Relaxed structures: TiCuAl4

One point defect at a time was put into TiCuAl4: Al vacancy (site 3 of 5); Ti-on-Al antisite (site 5 of 5); Al-on-Cu antisite. The perfect cell has 24 atoms. Its lattice was held, and the atoms relaxed.

TiCuAl4 (Cmmm), relaxed in r2SCAN (VASP):
{"group": "Cmmm", "cell": {"a": 9.056, "b": 11.069, "c": 4.335}, "sites": [["Al", "2c", 0, 0.5, 0.5], ["Al", "2d", 0, 0, 0.5], ["Al", "4e", 0.25, 0.25, 0], ["Al", "4g", 0.2486, 0.5, 0], ["Al", "4j", 0, 0.2624, 0.5], ["Cu", "4i", 0, 0.3802, 0], ["Ti", "4i", 0, 0.1253, 0]]}

TiCuAl4 (Cmmm), relaxed in PBE (CP2K):
{"group": "Cmmm", "cell": {"a": 9.127, "b": 11.148, "c": 4.37}, "sites": [["Al", "2c", 0, 0.5, 0.5], ["Al", "2d", 0, 0, 0.5], ["Al", "4e", 0.25, 0.25, 0], ["Al", "4g", 0.2499, 0.5, 0], ["Al", "4j", 0, 0.2612, 0.5], ["Cu", "4i", 0, 0.3802, 0], ["Ti", "4i", 0, 0.1253, 0]]}

A neutral Al vacancy (site 3 of 5) in TiCuAl4 (Cmmm), 24-atom cell, relaxed in r2SCAN (VASP):
{"group": "Immm", "cell": {"a": 8.67, "b": 9.056, "c": 11.069}, "sites": [["Al", "2b", 0, 0.5, 0.5], ["Al", "2c", 0, 0, 0.5], ["Al", "2d", 0, 0.5, 0], ["Al", "4i", 0, 0, 0.2189], ["Al", "4j", 0, 0.5, 0.2564], ["Al", "8k", 0.25, 0.25, 0.25], ["Al", "8n", 0.2373, 0.2536, 0.5], ["Cu", "8m", 0.2405, 0.5, 0.3789], ["Ti", "8m", 0.2414, 0, 0.3734]]}

A neutral Al vacancy (site 3 of 5) in TiCuAl4 (Cmmm), 24-atom cell, relaxed in PBEsol (VASP):
{"group": "Immm", "cell": {"a": 8.635, "b": 9.018, "c": 11.043}, "sites": [["Al", "2a", 0, 0, 0], ["Al", "2b", 0, 0.5, 0.5], ["Al", "2d", 0, 0.5, 0], ["Al", "4i", 0, 0, 0.2806], ["Al", "4j", 0, 0.5, 0.2438], ["Al", "8k", 0.25, 0.25, 0.25], ["Al", "8n", 0.2376, 0.2529, 0], ["Cu", "8m", 0.2414, 0.5, 0.1208], ["Ti", "8m", 0.2416, 0, 0.1265]]}

A neutral Al vacancy (site 3 of 5) in TiCuAl4 (Cmmm), 24-atom cell, relaxed in PBE (CP2K):
{"group": "Immm", "cell": {"a": 8.741, "b": 9.127, "c": 11.148}, "sites": [["Al", "2b", 0, 0.5, 0.5], ["Al", "2c", 0, 0, 0.5], ["Al", "2d", 0, 0.5, 0], ["Al", "4i", 0, 0, 0.2215], ["Al", "4j", 0, 0.5, 0.2555], ["Al", "8k", 0.25, 0.25, 0.25], ["Al", "8n", 0.2329, 0.2522, 0.5], ["Cu", "8m", 0.2419, 0.5, 0.3793], ["Ti", "8m", 0.2417, 0, 0.3735]]}

A neutral Ti-on-Al antisite (site 5 of 5) in TiCuAl4 (Cmmm), 24-atom cell, relaxed in r2SCAN (VASP):
{"group": "Immm", "cell": {"a": 8.67, "b": 9.056, "c": 11.069}, "sites": [["Al", "2a", 0, 0, 0], ["Al", "2c", 0, 0, 0.5], ["Al", "2d", 0, 0.5, 0], ["Al", "4i", 0, 0, 0.2631], ["Al", "4j", 0, 0.5, 0.2428], ["Al", "8k", 0.25, 0.25, 0.25], ["Al", "8n", 0.236, 0.2472, 0.5], ["Cu", "8m", 0.2474, 0.5, 0.1198], ["Ti", "2b", 0, 0.5, 0.5], ["Ti", "8m", 0.2476, 0, 0.1239]]}

A neutral Ti-on-Al antisite (site 5 of 5) in TiCuAl4 (Cmmm), 24-atom cell, relaxed in PBEsol (VASP):
{"group": "Immm", "cell": {"a": 8.635, "b": 9.018, "c": 11.043}, "sites": [["Al", "2a", 0, 0, 0], ["Al", "2b", 0, 0.5, 0.5], ["Al", "2c", 0, 0, 0.5], ["Al", "4i", 0, 0, 0.2383], ["Al", "4j", 0, 0.5, 0.2565], ["Al", "8k", 0.25, 0.25, 0.25], ["Al", "8n", 0.2309, 0.2472, 0], ["Cu", "8m", 0.2474, 0.5, 0.38], ["Ti", "2d", 0, 0.5, 0], ["Ti", "8m", 0.2486, 0, 0.3767]]}

A neutral Ti-on-Al antisite (site 5 of 5) in TiCuAl4 (Cmmm), 24-atom cell, relaxed in PBE (CP2K):
{"group": "Immm", "cell": {"a": 8.741, "b": 9.127, "c": 11.148}, "sites": [["Al", "2a", 0, 0, 0], ["Al", "2b", 0, 0.5, 0.5], ["Al", "2c", 0, 0, 0.5], ["Al", "4i", 0, 0, 0.2381], ["Al", "4j", 0, 0.5, 0.2564], ["Al", "8k", 0.25, 0.25, 0.25], ["Al", "8n", 0.2264, 0.2485, 0], ["Cu", "8m", 0.2473, 0.5, 0.3804], ["Ti", "2d", 0, 0.5, 0], ["Ti", "8m", 0.2478, 0, 0.3761]]}

A neutral Al-on-Cu antisite in TiCuAl4 (Cmmm), 24-atom cell, relaxed in r2SCAN (VASP):
24
Lattice="4.5278 -5.5345 4.3351 4.5278 5.5345 4.3351 -4.5278 5.5345 4.3351" pbc="T T T"
Al 0 0.008 2.173
Ti 4.528 -4.156 4.335
Al 2.263 -2.766 4.335
Cu 4.528 -1.333 4.335
Al 2.27 -0.012 4.335
Cu 4.528 1.346 4.335
Ti 0 1.439 4.335
Al 2.317 2.731 4.335
Al 0 4.188 4.335
Ti 4.528 4.153 4.335
Al 4.528 -2.65 6.445
Al 4.528 0.016 6.427
Al 0 0.008 6.497
Al 4.528 2.648 6.515
Al 0 8.182 6.49
Al 0 2.885 6.561
Al 0 5.551 6.578
Al 2.233 0.033 8.67
Al 6.823 0.033 8.67
Cu 4.528 1.275 8.67
Al 2.265 2.769 8.67
Ti 4.528 4.143 8.67
Al 2.257 5.522 8.67
Al 2.211 8.266 8.67

A neutral Al-on-Cu antisite in TiCuAl4 (Cmmm), 24-atom cell, relaxed in PBEsol (VASP):
24
Lattice="4.5092 -5.5214 4.3174 4.5092 5.5214 4.3174 -4.5092 5.5214 4.3174" pbc="T T T"
Al 0 0.006 2.165
Ti 4.509 -4.149 4.317
Cu 4.509 -1.329 4.317
Al 2.254 -0.013 4.317
Cu 4.509 1.348 4.317
Ti 0 1.434 4.317
Al 2.31 2.723 4.317
Ti 4.509 4.144 4.317
Al 0 4.172 4.317
Al 4.509 -2.655 6.415
Al 4.509 0.02 6.401
Al 0 0.006 6.47
Al 4.509 2.652 6.489
Al 0 2.866 6.537
Al 0 8.173 6.463
Al 0 5.542 6.551
Al 2.218 0.032 8.635
Al 6.8 0.032 8.635
Cu 4.509 1.277 8.635
Al 2.256 2.761 8.635
Al 6.762 2.761 8.635
Ti 4.509 4.135 8.635
Al 2.255 5.509 8.635
Al 2.199 8.244 8.635

A neutral Al-on-Cu antisite in TiCuAl4 (Cmmm), 24-atom cell, relaxed in PBE (CP2K):
24
Lattice="4.5633 -5.5739 4.3705 4.5633 5.5739 4.3705 -4.5633 5.5739 4.3705" pbc="T T T"
Al 0 0.008 2.192
Ti 4.563 -4.185 4.37
Cu 4.563 -1.338 4.37
Al 2.275 -0.01 4.37
Cu 4.563 1.357 4.37
Ti 0 1.454 4.37
Al 2.331 2.757 4.37
Al 0 4.215 4.37
Ti 4.563 4.181 4.37
Al 4.563 -2.678 6.499
Al 0 0.008 6.549
Al 4.563 0.015 6.483
Al 0 8.251 6.542
Al 4.563 2.677 6.569
Al 0 2.896 6.612
Al 0 5.589 6.629
Al 2.245 0.025 8.741
Al 6.882 0.025 8.741
Cu 4.563 1.283 8.741
Al 2.283 2.786 8.741
Al 6.843 2.786 8.741
Ti 4.563 4.171 8.741
Al 2.288 5.564 8.741
Al 2.232 8.331 8.741
